Relaxed structures: HfTaC2

The amount of N in HfTaC2 was varied, by putting it in place of one C atom (next to 2 Hf and 4 Ta) in cells of 32, 16 and 8 atoms. In each cell the atoms and the lattice relaxed.

HfTaC2 (P4/mmm), relaxed in r2SCAN (VASP):
{"group": "P4/mmm", "cell": {"a": 3.214, "c": 4.535}, "sites": [["C", "1b", 0, 0, 0.5], ["C", "1c", 0.5, 0.5, 0], ["Hf", "1a", 0, 0, 0], ["Ta", "1d", 0.5, 0.5, 0.5]]}

HfTaC2 (P4/mmm), relaxed in BLYP (Quantum ESPRESSO):
{"group": "P4/mmm", "cell": {"a": 3.259, "c": 4.598}, "sites": [["C", "1b", 0, 0, 0.5], ["C", "1c", 0.5, 0.5, 0], ["Hf", "1a", 0, 0, 0], ["Ta", "1d", 0.5, 0.5, 0.5]]}

N substituting for C (next to 2 Hf and 4 Ta) in HfTaC2 (P4/mmm), 6.25% N, relaxed in r2SCAN (VASP):
{"group": "I4/mmm", "cell": {"a": 9.102, "c": 9.036}, "sites": [["C", "2a", 0, 0, 0], ["C", "4c", 0, 0.5, 0], ["C", "8h", 0.2492, 0.2492, 0.5], ["C", "16n", 0, 0.249, 0.2514], ["Hf", "4d", 0, 0.5, 0.25], ["Hf", "4e", 0, 0, 0.2559], ["Hf", "8f", 0.25, 0.25, 0.25], ["N", "2b", 0, 0, 0.5], ["Ta", "8i", 0, 0.249, 0], ["Ta", "8j", 0, 0.2618, 0.5]]}

N substituting for C (next to 2 Hf and 4 Ta) in HfTaC2 (P4/mmm), 6.25% N, relaxed in PBEsol (VASP):
{"group": "I4/mmm", "cell": {"a": 9.043, "c": 8.993}, "sites": [["C", "2a", 0, 0, 0], ["C", "4c", 0, 0.5, 0], ["C", "8h", 0.2492, 0.2492, 0.5], ["C", "16n", 0, 0.2491, 0.2512], ["Hf", "4d", 0, 0.5, 0.25], ["Hf", "4e", 0, 0, 0.2548], ["Hf", "8f", 0.25, 0.25, 0.25], ["N", "2b", 0, 0, 0.5], ["Ta", "8i", 0, 0.249, 0], ["Ta", "8j", 0, 0.2598, 0.5]]}

N substituting for C (next to 2 Hf and 4 Ta) in HfTaC2 (P4/mmm), 12.5% N, relaxed in r2SCAN (VASP):
{"group": "I4/mmm", "cell": {"a": 6.446, "c": 9.004}, "sites": [["C", "2b", 0, 0, 0.5], ["C", "4c", 0, 0.5, 0], ["C", "8f", 0.25, 0.25, 0.25], ["Hf", "4d", 0, 0.5, 0.25], ["Hf", "4e", 0, 0, 0.2407], ["N", "2a", 0, 0, 0], ["Ta", "8h", 0.2375, 0.2375, 0.5]]}

N substituting for C (next to 2 Hf and 4 Ta) in HfTaC2 (P4/mmm), 12.5% N, relaxed in PBEsol (VASP):
{"group": "I4/mmm", "cell": {"a": 6.394, "c": 8.972}, "sites": [["C", "2b", 0, 0, 0.5], ["C", "4c", 0, 0.5, 0], ["C", "8f", 0.25, 0.25, 0.25], ["Hf", "4d", 0, 0.5, 0.25], ["Hf", "4e", 0, 0, 0.244], ["N", "2a", 0, 0, 0], ["Ta", "8h", 0.2416, 0.2416, 0.5]]}

N substituting for C (next to 2 Hf and 4 Ta) in HfTaC2 (P4/mmm), 25% N, relaxed in r2SCAN (VASP):
8
Lattice="-3.205 3.205 0 -3.205 -3.205 0 3.205 0 4.5031" pbc="T T T"
C -1.602 -1.602 0
Hf -3.205 0 0.028
C -1.602 1.602 0
Ta -1.602 -1.602 2.252
C -3.205 0 2.252
N 0 0 2.252
Ta -1.602 1.602 2.252
Hf -3.205 0 4.475

N substituting for C (next to 2 Hf and 4 Ta) in HfTaC2 (P4/mmm), 25% N, relaxed in PBEsol (VASP):
8
Lattice="-3.1861 3.1861 0 -3.1861 -3.1861 0 3.1861 0 4.4794" pbc="T T T"
C -1.593 -1.593 0
Hf -3.186 0 0.018
C -1.593 1.593 0
Ta -1.593 -1.593 2.24
C -3.186 0 2.24
N 0 0 2.24
Ta -1.593 1.593 2.24
Hf -3.186 0 4.462

N substituting for C (next to 2 Hf and 4 Ta) in HfTaC2 (P4/mmm), 25% N, relaxed in BLYP (Quantum ESPRESSO):
8
Lattice="-3.2519 3.2519 0 -3.2519 -3.2519 0 3.2519 0 4.5695" pbc="T T T"
C -1.626 -1.626 0
Hf -3.252 0 0.032
C -1.626 1.626 0
Ta -1.626 -1.626 2.285
C -3.252 0 2.285
N 0 0 2.285
Ta -1.626 1.626 2.285
Hf -3.252 0 4.537
